Crystal record: Sr3Ca3Sn2O (P3m1)

Sr3Ca3Sn2O was built from Ca6Sn2O (P-3m1) by making a 1 + 1 superlattice of Ca and Sr (0001) planes (on the ordered crystal's own axes).

Method
We optimised the atoms and lattice with plane-wave PBEsol in our DFT code, keeping the symmetry. For comparison we relaxed it with the machine-learned potential MACE-MPA-0 and r2SCAN (VASP).

Computing times, on virtual CPUs of a shared AMD EPYC server
Method | k-points | One run
PBEsol (our DFT code) | 6×6×6 | 62 s on 1 CPU
r2SCAN (VASP) | 6×6×6 | not given
MACE-MPA-0 | n/a | under 1 s on 1 CPU
One run is the wall time to compute the 9-atom cell from scratch, at fixed geometry with those k-points, plus any analysis of its bands, orbitals and charges, which differs between methods.

The density of states is a broadened average over interpolated bands, and can be 20% or more from the value at the Fermi level itself. A review of the runs doubts the density of states, as the average over energy may be far from the value at the Fermi level itself, and can even change the other way.

Properties
Formation energy (eV/atom): PBEsol gives −1.054, MACE-MPA-0 gives −1.028, r2SCAN gives −1.134
Volume per atom (Å³): PBEsol gives 28.31, MACE-MPA-0 gives 29.39, r2SCAN gives 29.38
Bulk modulus (GPa): PBEsol gives 35, MACE-MPA-0 gives 32
Density of states within 0.4 eV of E_F (states/eV per atom): PBEsol gives 0.32
Shear modulus (GPa): PBEsol gives 22, MACE-MPA-0 gives 20
Debye temperature from elasticity (K): PBEsol gives 252, MACE-MPA-0 gives 241

It has no band gap in PBEsol.

Stability
At 0 K, PBEsol finds no imaginary vibration at the zone centre.

Structure
Trigonal, P3m1 (No. 156), with a = 7.092 Å, c = 5.850 Å
O 1a (0, 0, 0.985)
Sr 3d (0.3341, 0.1670, 0.244)
Ca 3d (0.1620, 0.3240, 0.763)
Sn 1c (2/3, 1/3, 0.750), 1b (1/3, 2/3, 0.244)